Crystal record: ZrWSe2Te2 (P-3m1)

ZrWSe2Te2 was derived from HfPtSe2Te2 (P-3m1; itself made from PtSe2 by substitution) by replacing Hf by Zr, then replacing Pt by W.

How was it computed?
The geometry is from r2SCAN+rVV10 (VASP, 450 eV cutoff) under symmetry constraints. Single-point runs followed with the hybrid HSE06 (VASP) and LDA (GPAW). Values from rev-vdW-DF2 (VASP) follow a separate relaxation.

Computing times, on virtual CPUs of a shared Intel Xeon server
Method | k-points | One run
r2SCAN+rVV10 (VASP) | 10×10×3 | not given
rev-vdW-DF2 (VASP) | 10×10×3 | not given
LDA (GPAW) | 10×10×3 | 1.7 min on 2 CPUs
r2SCAN (VASP) | 10×10×3 | not given
v2-sregTM (VASP) | 10×10×3 | not given
HSE06 (VASP) | 10×10×4 | not given
One run is the wall time to compute the 6-atom cell from scratch, at fixed geometry with those k-points, plus any analysis of its bands, orbitals and charges, which differs between methods. HSE06 (VASP) takes its exact exchange from every second k-point along each axis.

A machine-learned potential finds that this structure, once disturbed, distorts and gains at least 86 meV per atom. HSE06 tends to make a metal's bands too wide and its moments too large, so a GGA is often nearer to measurement. The density of states is a broadened average over interpolated bands, and can be 20% or more from the value at the Fermi level itself.

Where are the atoms?
The crystal is trigonal (P-3m1). Its primitive cell in POSCAR format:
ZrWSe2Te2
1.0
3.657 0 0
-1.8285 3.1671 0
0 0 13.0268
Se Te Zr W
2 2 1 1
Direct
0.6667 0.3333 0.3845
0.3333 0.6667 0.6155
0.3333 0.6667 0.1481
0.6667 0.3333 0.8519
0 0 0
0 0 0.5

What does the calculation predict?
Property | Method and value
Formation energy (eV/atom) | r2SCAN+rVV10 gives −0.551, rev-vdW-DF2 gives −0.480
Volume per atom (Å³) | r2SCAN+rVV10 gives 25.15, rev-vdW-DF2 gives 24.46
Density of states at E_F (states/eV per atom) | r2SCAN+rVV10 gives 0.44, HSE06 gives 0.28, rev-vdW-DF2 gives 0.53, LDA gives 0.52

It has no band gap in r2SCAN+rVV10. It has none in HSE06 either.